Relaxed structures: WSnS2Te2

Biaxial strain was applied to WSnS2Te2 in the (100) plane. Positive strain is tensile. Indices refer to the conventional cell of the ordered crystal (Imm2). The atoms and the rest of the lattice relaxed, so that the only stress is the imposed one.

WSnS2Te2 (Imm2), -1% biaxial strain in the (100) plane, relaxed in PBEsol (VASP):
{"group": "Imm2", "cell": {"a": 7.045, "b": 8.215, "c": 11.258}, "sites": [["S", "4c", 0.2478, 0.5, 0.088], ["S", "4d", 0, 0.2336, 0.3884], ["Sn", "4d", 0, 0.2275, 0.6278], ["Te", "4c", 0.2028, 0, 0.1353], ["Te", "4d", 0, 0.2735, 0.8793], ["W", "4c", 0.1913, 0, 0.3812]]}

WSnS2Te2 (Imm2), -0.5% biaxial strain in the (100) plane, relaxed in PBEsol (VASP):
{"group": "Imm2", "cell": {"a": 7.031, "b": 8.257, "c": 11.315}, "sites": [["S", "4c", 0.2474, 0.5, 0.0872], ["S", "4d", 0, 0.2326, 0.389], ["Sn", "4d", 0, 0.2268, 0.6273], ["Te", "4c", 0.2027, 0, 0.1366], ["Te", "4d", 0, 0.2742, 0.8783], ["W", "4c", 0.1917, 0, 0.3816]]}

WSnS2Te2 (Imm2), +0.5% biaxial strain in the (100) plane, relaxed in PBEsol (VASP):
{"group": "Imm2", "cell": {"a": 7.007, "b": 8.34, "c": 11.428}, "sites": [["S", "4c", 0.2466, 0, 0.0857], ["S", "4d", 0, 0.2695, 0.3902], ["Sn", "4d", 0, 0.2744, 0.6263], ["Te", "4c", 0.2025, 0.5, 0.1392], ["Te", "4d", 0, 0.2242, 0.8762], ["W", "4c", 0.1922, 0.5, 0.3825]]}

WSnS2Te2 (Imm2), +1% biaxial strain in the (100) plane, relaxed in PBEsol (VASP):
{"group": "Imm2", "cell": {"a": 6.996, "b": 8.381, "c": 11.485}, "sites": [["S", "4c", 0.2463, 0, 0.085], ["S", "4d", 0, 0.2706, 0.3907], ["Sn", "4d", 0, 0.2749, 0.6257], ["Te", "4c", 0.2023, 0.5, 0.1406], ["Te", "4d", 0, 0.2233, 0.875], ["W", "4c", 0.1925, 0.5, 0.383]]}

WSnS2Te2 (Imm2), +1% biaxial strain in the (100) plane, other dimensions held, relaxed in PBEsol (VASP):
{"group": "Imm2", "cell": {"a": 7.019, "b": 8.381, "c": 11.485}, "sites": [["S", "4c", 0.2472, 0.5, 0.0851], ["S", "4d", 0, 0.2293, 0.3906], ["Sn", "4d", 0, 0.2255, 0.6256], ["Te", "4c", 0.2017, 0, 0.1406], ["Te", "4d", 0, 0.2774, 0.875], ["W", "4c", 0.1922, 0, 0.3831]]}
